Relaxed structures: HfZr3O8

Biaxial strain was applied to HfZr3O8 in the (001) plane. Positive strain is tensile. Indices refer to the conventional cell of the ordered crystal (P1). The atoms and the rest of the lattice relaxed, so that the only stress is the imposed one.

HfZr3O8 (P1), -1.5% biaxial strain in the (001) plane, relaxed in PBE (VASP):
12
Lattice="0.0067 -5.1017 -0.0158 5.1521 -0.0003 -0.0014 0.0076 -0.8711 5.3638" pbc="T T T"
O 1.326 -2.311 0.124
O 4.225 -0.451 0.763
Zr 0.226 -3.875 1.116
Zr 2.794 -1.662 1.547
O 1.65 -5.091 1.92
O 3.89 -3.232 2.535
O 1.264 -2.752 2.818
O 3.517 -0.865 3.447
Hf 2.368 -4.307 3.792
Zr 4.939 -2.091 4.225
O 0.965 -5.529 4.59
O 3.833 -3.673 5.203

HfZr3O8 (P1), -3% biaxial strain in the (001) plane, relaxed in PBE (VASP):
12
Lattice="0.0066 -5.0241 -0.0322 5.0736 -0.0003 -0.0019 0.0069 -0.8399 5.439" pbc="T T T"
O 1.298 -2.273 0.139
O 4.095 -0.401 0.707
Zr 0.217 -3.817 1.126
Zr 2.745 -1.626 1.557
O 1.557 -5.047 1.998
O 3.825 -3.176 2.54
O 1.251 -2.698 2.871
O 3.527 -0.803 3.429
Hf 2.338 -4.233 3.84
Zr 4.87 -2.041 4.272
O 1.017 -5.468 4.705
O 3.781 -3.601 5.245

HfZr3O8 (P1), -4.5% biaxial strain in the (001) plane, relaxed in PBE (VASP):
12
Lattice="0.0065 -4.9464 -0.0511 4.9951 -0.0003 -0.0026 0.006 -0.8055 5.5131" pbc="T T T"
O 1.271 -2.236 0.157
O 3.975 -0.358 0.656
Zr 0.204 -3.76 1.134
Zr 2.693 -1.586 1.567
O 1.474 -4.996 2.068
O 3.759 -3.117 2.54
O 1.237 -2.644 2.925
O 3.527 -0.745 3.416
Hf 2.311 -4.161 3.883
Zr 4.805 -1.985 4.319
O 1.059 -5.399 4.811
O 3.729 -3.525 5.281

HfZr3O8 (P1), -4.5% biaxial strain in the (001) plane, other dimensions held, relaxed in PBE (VASP):
12
Lattice="0.0065 -4.9463 0.0006 4.9951 -0.0003 -0.0005 0.0083 -0.8611 5.2943" pbc="T T T"
O 1.262 -2.261 0.127
O 3.912 -0.298 0.591
Zr 0.219 -3.777 1.135
Zr 2.706 -1.598 1.509
O 1.409 -5.084 2.078
O 3.75 -3.122 2.509
O 1.249 -2.695 2.787
O 3.588 -0.715 3.242
Hf 2.298 -4.201 3.779
Zr 4.794 -2.023 4.152
O 1.128 -5.516 4.713
O 3.743 -3.557 5.144
